Trigonal AlAsSnSe from first principles

This crystal was derived from AlAsSiS (P3m1) by replacing S by Se, then replacing Si by Sn.

Method
VASP relaxed the cell in HSE06+D3, with PBE PAW potentials (Al, As, Se, Sn_d), a 500 eV cutoff, Gaussian smearing of 0.02 eV, 25% exact exchange screened at 0.2 1/Å, and energies, forces and stresses corrected to twice the k-points along each axis by r2SCAN's change. That geometry also served for RPA@r2SCAN (VASP). A copy was also relaxed with r2SCAN+D3(BJ) (our DFT code).

Computing times, on virtual CPUs of a shared AMD EPYC server
Method | k-points | One run
HSE06+D3 (VASP) | 4×4×2 | not given
r2SCAN+D3(BJ) (our DFT code) | 10×10×4 | 40 s on 1 CPU
rSCAN (GPAW) | 10×10×4 | not given
mTASK (VASP) | 10×10×4 | not given
DD-RSH-CAM (our DFT code) | 5×5×2 | 43 s on 1 CPU
RPA@r2SCAN (VASP) | n/a | not given
One run is the wall time to compute the 4-atom cell from scratch, at fixed geometry with those k-points, plus any analysis of its bands, orbitals and charges, which differs between methods. One run of DD-RSH-CAM (our DFT code) leaves out the run for its permittivity. Semilocal runs correct the energies, forces and stresses of HSE06+D3 (VASP) for a coarse k-mesh, and a single run's time leaves them out. The RPA's time for a cell covers about twenty starts of its program, on the primitive cell and several k-meshes, which count as one run.

The RPA's numerical error is about 5 meV per atom in a crystal with a clear gap and 15 in one without, or at times three times that, so it doesn't resolve smaller differences. HSE06+D3 (VASP): In tests on layered crystals, this functional mostly had a layer's own lattice within 1%, but put the layers 2 to 3% too far apart. The HSE06+D3 k-mesh is coarse, which can put its gap about 0.05 eV off.

Structure
The crystal is trigonal (P3m1). Its primitive cell in POSCAR format:
AlAsSnSe
1.0
1.9584 0 3.392
1.9584 0 -3.392
0 8.2925 0
Al Sn Se As
1 1 1 1
Direct
0 0 0.0259
0 0 0.7056
0.3333 0.6667 0.1497
0.6667 0.3333 0.5525

Properties
Property | HSE06+D3 | r2SCAN+D3(BJ) | RPA@r2SCAN
Band gap (eV) | 1.25 | 0.87 | n/a
Formation energy (eV/atom) | n/a | −0.419 | −0.470
Volume per atom (Å³) | 27.54 | 27.08 | n/a
Harmonic-mean electron mass (m_e) | n/a | 0.139 | n/a

In HSE06+D3 the gap is nearly direct. mTASK in the program VASP disagrees on the harmonic-mean electron mass, giving 0.535 m_e. PBEsol+D3(BJ) in the program GPAW disagrees on the band gap, giving 0.00 eV. The cohesive energies that follow leave out zero-point motion and spin-orbit coupling. Auxiliary-field quantum Monte Carlo (AFQMC, in our DFT code with VASP) gives a cohesive energy of 3.61 ± 0.05 eV/atom at the HSE06+D3 geometry, while PBEsol gives 3.76, r2SCAN gives 3.49, Hartree-Fock gives 1.92 and the RPA on Hartree-Fock's orbitals gives 3.19.

Stability
At 0 K, HSE06+D3 finds no imaginary vibration at the zone centre.